Magnetic moments of Rb3Ni2F9 (P63/mmc)

The starting structure is that of Cs3Fe2F9 (P-62c), with Fe replaced by Ni, and Cs replaced by Rb.

VASP relaxed the atoms and the lattice in PBE+U, with PBE PAW potentials (F, Ni_pv, Rb_sv), a 520 eV cutoff, Gaussian smearing of 0.05 eV, U = 6.2 eV on Ni d and 4×4×2 k-points along the computed cell's own vectors. r2SCAN was run once at that geometry, with no U, from the same starting spins. The spins are collinear and spin–orbit coupling is left out, so no moment has an orbital part. An atom's moment is the part within a sphere round it, so the atoms' moments needn't add up to the cell's. In a test, such moments on V to Ni lay typically 0.2 to 0.4 μB from measured ordered moments. In a test, a search of spin orders like the one below ended with antiparallel spins for three in four known antiferromagnets, and with parallel ones for seven in eight ferromagnets.

Computing times, on virtual CPUs of a shared Intel Xeon server
Method | k-points | Work | Runs | Total CPU time
PBE+U (VASP) | 4×4×2 | 1 cell of 28 atoms, relaxed | 10 | 7.8 h
r2SCAN (VASP) | 4×4×2 | 1 cell of 28 atoms, fixed geometry | 1 | 82 min
A total includes any relaxation, mostly from another method's geometry, and further runs for band edges, spin states, other properties or references, whose cells and meshes can differ.

The PBE+U formation energy is against the pure elements, each relaxed by the same method but with no U on Ni. It includes the fitted corrections of Wang et al. (2021) that the Materials Project uses: −0.462 eV for each F and −2.541 eV for each Ni. In a test on known compounds, such values lay typically 0.05 eV per atom from measured enthalpies, and over 0.18 in one case of ten. It doesn't show whether the crystal is stable against other compounds.

The crystal is hexagonal (P63/mmc). Its 28-atom cell in POSCAR format:
Rb3Ni2F9
1.0
6.0644 0 0
-3.0322 5.252 0
0 0 14.7066
F Ni Rb
18 4 6
Direct
0.7214 0.8607 0.75
0.1393 0.8607 0.75
0.1393 0.2786 0.75
0.8607 0.7214 0.25
0.8607 0.1393 0.25
0.2786 0.1393 0.25
0.6899 0.845 0.4054
0.155 0.845 0.4054
0.155 0.3101 0.4054
0.6899 0.845 0.0946
0.155 0.845 0.0946
0.155 0.3101 0.0946
0.845 0.6899 0.9054
0.845 0.155 0.9054
0.3101 0.155 0.9054
0.845 0.6899 0.5946
0.845 0.155 0.5946
0.3101 0.155 0.5946
0 0 0.846
0 0 0.654
0 0 0.346
0 0 0.154
0.6667 0.3333 0.75
0.3333 0.6667 0.25
0.6667 0.3333 0.4353
0.6667 0.3333 0.0647
0.3333 0.6667 0.9353
0.3333 0.6667 0.5647

Spin moments in μB, in the same order of atoms:
PBE+U: 0.13 0.13 0.13 0.13 0.13 0.13 0.15 0.15 0.15 0.15 0.15 0.15 0.15 0.15 0.15 0.15 0.15 0.15 2.29 2.29 2.29 2.29 0.00 0.00 0.00 0.00 0.00 0.00
r2SCAN: 0.00 0.00 0.00 0.00 0.00 0.00 −0.01 −0.01 −0.01 −0.01 −0.01 −0.01 −0.01 −0.01 −0.01 −0.01 −0.01 −0.01 1.01 1.01 1.01 1.01 0.00 0.00 0.00 0.00 0.00 0.00

Property | Method and value
Net spin moment of the 28-atom cell | PBE+U gives 12.00 μB, r2SCAN gives 4.00 μB
Formation energy | PBE+U gives −2.466 eV/atom
Volume | PBE+U gives 16.73 Å³ per atom

In PBE+U the state given has parallel spins, and a gap at the computed k-points. Its spins started with sizes of 1 μB on Ni. The crystal was first relaxed from a start with parallel spins, and two other patterns of signs were then tried at that geometry. The first state is the one given. The nearest other had antiparallel spins that cancel, and lay within 1 meV per atom of Ni of it, above or below. So small a difference leaves the true order open. The relaxation kept the symmetry of the atoms and their starting spins. Any distortions of under 0.02 Å were then averaged out. The crystal started in the space group P-62c and ended in P63/mmc. r2SCAN reached another spin state than PBE+U did.